Relaxed structures: WRu3Si2

In WRu3Si2, a fraction x of the W atoms was replaced by Nb. Every composition used one cell of 12 atoms with 2 of these sites, and the atoms and the lattice relaxed.

WRu3Si2 (P4/mmm), relaxed in PBEsol (our DFT code):
{"group": "P4/mmm", "cell": {"a": 2.86, "c": 9.531}, "sites": [["Ru", "1d", 0.5, 0.5, 0.5], ["Ru", "2h", 0.5, 0.5, 0.1957], ["Si", "2g", 0, 0, 0.3421], ["W", "1a", 0, 0, 0]]}

WRu3Si2 (P4/mmm), relaxed in optB86b-vdW (VASP):
{"group": "P4/mmm", "cell": {"a": 2.877, "c": 9.582}, "sites": [["Ru", "1d", 0.5, 0.5, 0.5], ["Ru", "2h", 0.5, 0.5, 0.1949], ["Si", "2g", 0, 0, 0.3417], ["W", "1a", 0, 0, 0]]}

WRu3Si2 (P4/mmm), relaxed in MS0 (VASP):
{"group": "P4/mmm", "cell": {"a": 2.861, "c": 9.522}, "sites": [["Ru", "1d", 0.5, 0.5, 0.5], ["Ru", "2h", 0.5, 0.5, 0.1958], ["Si", "2g", 0, 0, 0.3425], ["W", "1a", 0, 0, 0]]}

NbWRu6Si4 (I4/mmm), relaxed in optB86b-vdW (VASP):
{"group": "I4/mmm", "cell": {"a": 4.105, "c": 19.097}, "sites": [["Nb", "2a", 0, 0, 0], ["Ru", "4d", 0, 0.5, 0.25], ["Ru", "8g", 0, 0.5, 0.098], ["Si", "4e", 0, 0, 0.1703], ["Si", "4e", 0, 0, 0.3288], ["W", "2b", 0, 0, 0.5]]}

NbWRu6Si4 (I4/mmm), relaxed in r2SCAN (our DFT code):
{"group": "I4/mmm", "cell": {"a": 4.086, "c": 19.059}, "sites": [["Nb", "2a", 0, 0, 0], ["Ru", "4d", 0, 0.5, 0.25], ["Ru", "8g", 0, 0.5, 0.0989], ["Si", "4e", 0, 0, 0.1706], ["Si", "4e", 0, 0, 0.3286], ["W", "2b", 0, 0, 0.5]]}

NbWRu6Si4 (I4/mmm), relaxed in MS0 (VASP):
{"group": "I4/mmm", "cell": {"a": 4.079, "c": 18.991}, "sites": [["Nb", "2a", 0, 0, 0], ["Ru", "4d", 0, 0.5, 0.25], ["Ru", "8g", 0, 0.5, 0.0984], ["Si", "4e", 0, 0, 0.1708], ["Si", "4e", 0, 0, 0.3285], ["W", "2b", 0, 0, 0.5]]}

NbWRu6Si4 (I4/mmm), relaxed in HSE06 (our DFT code):
{"group": "I4/mmm", "cell": {"a": 4.064, "c": 19.0}, "sites": [["Nb", "2a", 0, 0, 0], ["Ru", "4d", 0, 0.5, 0.25], ["Ru", "8g", 0, 0.5, 0.0993], ["Si", "4e", 0, 0, 0.1705], ["Si", "4e", 0, 0, 0.3288], ["W", "2b", 0, 0, 0.5]]}

NbWRu6Si4 (I4/mmm), relaxed in HISS (our DFT code):
{"group": "I4/mmm", "cell": {"a": 4.045, "c": 18.941}, "sites": [["Nb", "2a", 0, 0, 0], ["Ru", "4d", 0, 0.5, 0.25], ["Ru", "8g", 0, 0.5, 0.0998], ["Si", "4e", 0, 0, 0.1705], ["Si", "4e", 0, 0, 0.3288], ["W", "2b", 0, 0, 0.5]]}

NbRu3Si2 (P4/mmm), relaxed in PBEsol (our DFT code):
{"group": "P4/mmm", "cell": {"a": 2.908, "c": 9.446}, "sites": [["Nb", "1a", 0, 0, 0], ["Ru", "1d", 0.5, 0.5, 0.5], ["Ru", "2h", 0.5, 0.5, 0.1968], ["Si", "2g", 0, 0, 0.3414]]}

NbRu3Si2 (P4/mmm), relaxed in optB86b-vdW (VASP):
{"group": "P4/mmm", "cell": {"a": 2.93, "c": 9.513}, "sites": [["Nb", "1a", 0, 0, 0], ["Ru", "1d", 0.5, 0.5, 0.5], ["Ru", "2h", 0.5, 0.5, 0.1969], ["Si", "2g", 0, 0, 0.3414]]}

NbRu3Si2 (P4/mmm), relaxed in MS0 (VASP):
{"group": "P4/mmm", "cell": {"a": 2.91, "c": 9.466}, "sites": [["Nb", "1a", 0, 0, 0], ["Ru", "1d", 0.5, 0.5, 0.5], ["Ru", "2h", 0.5, 0.5, 0.1974], ["Si", "2g", 0, 0, 0.3421]]}
